ZrNbAl4 (F-43m)

The starting structure is a calculated one from the Alexandria database (agm001170570).

Our DFT code relaxed the cell in r2SCAN, with our DFT code's soft PAW datasets, plane waves to 500 eV, Gaussian smearing of 0.1 eV. A copy was also relaxed with PBEsol (our DFT code).

Computing times, on virtual CPUs of a shared AMD EPYC server
Method | k-points | One run
r2SCAN (our DFT code) | 9×9×9 | 23 s on 1 CPU
PBEsol (our DFT code) | 9×9×9 | 16 s on 1 CPU
OFR2 (VASP) | 9×9×9 | not given
SCAN (GPAW) | 9×9×9 | not given
HSE06 (our DFT code) | 7×7×7 | 48 s on 2 CPUs
PBEsol+DMFT (w2dynamics) | 14×14×14 | not given
One run is the wall time to compute the 6-atom cell from scratch, at fixed geometry with those k-points, plus any analysis of its bands, orbitals and charges, which differs between methods. DMFT's k-points and times are for primitive cells, which can have fewer atoms, and one run covers its bands and all the iterations of its loop.

The plasma energy is the unscreened one, from the bands' slopes on the Fermi surface, which was sampled on a fine grid of its own, and not on the k-mesh. It is not the plasmon's energy, which is shifted by transitions between bands. Among metals that have been measured, Drude fits to optical data mostly come within 10% of such values for simple and noble metals. They are up to about 40% lower for transition metals and their compounds, and lower still for strongly correlated ones. The resistivity is only the part that phonons cause in a perfect, ordered crystal, by the Boltzmann equation with harmonic phonons and no thermal expansion. ABINIT's is scaled to our DFT code's PBEsol plasma energy. In tests, half of 74 compounds measured 1.1 to 2 times r2SCAN's value, or 1.2 to 2.1 times PBEsol's, in part from their defects. A quarter measured more, carbides often several times as much, and a few about a third less than was computed.

data_ZrNbAl4
_symmetry_space_group_name_H-M 'F-43m'
_symmetry_Int_Tables_number 216
_cell_length_a 7.363
_cell_length_b 7.363
_cell_length_c 7.363
_cell_angle_alpha 90
_cell_angle_beta 90
_cell_angle_gamma 90
loop_
_atom_site_label
_atom_site_fract_x
_atom_site_fract_y
_atom_site_fract_z
Al1 0.1251 0.1251 0.6251
Zr1 0 0 0
Nb1 0.25 0.25 0.25

Method | Formation energy (eV/atom) | Volume per atom (Å³) | Resistivity from phonons at 300 K (mean over directions), in μΩ cm | Drude plasma energy (mean over directions), in eV
r2SCAN | −0.482 | 16.63 | 20.1 | 3.96
PBEsol | −0.409 | 16.42 | 21.7 | 3.85

It has no band gap in r2SCAN, and the states at the Fermi level are mainly Zr d, Nb d and Al p. It has none in HSE06 either. Dynamical mean-field theory (PBEsol+DMFT in w2dynamics; U = 3 eV and J = 0.48 eV on Nb d) describes the paramagnet at 600 K. Such results depend on U and J. The paramagnet is a Fermi liquid. It has a mass enhancement of 1.0 and no large unscreened d moment.

At 0 K, r2SCAN finds no imaginary vibration in a supercell of 48 atoms.